Relaxed structures: FeCoNi

In FeCoNi, every Fe atom was replaced by Cu or Ru. Each began in the structure of FeCoNi, and the atoms and the lattice relaxed within its symmetry.

FeCoNi (I4mm), spin-polarized, relaxed in PBEsol (VASP):
{"group": "I4mm", "cell": {"a": 2.451, "c": 10.63}, "sites": [["Co", "2a", 0, 0, 0.3313], ["Fe", "2a", 0, 0, 0.0001], ["Ni", "2a", 0, 0, 0.6686]]}

RuCoNi (I4mm), held on the lattice of FeCoNi, spin-polarized, relaxed in PBEsol (VASP):
{"group": "I4mm", "cell": {"a": 2.451, "c": 10.63}, "sites": [["Co", "2a", 0, 0, 0.3324], ["Ni", "2a", 0, 0, 0.6709], ["Ru", "2a", 0, 0, 0.9966]]}
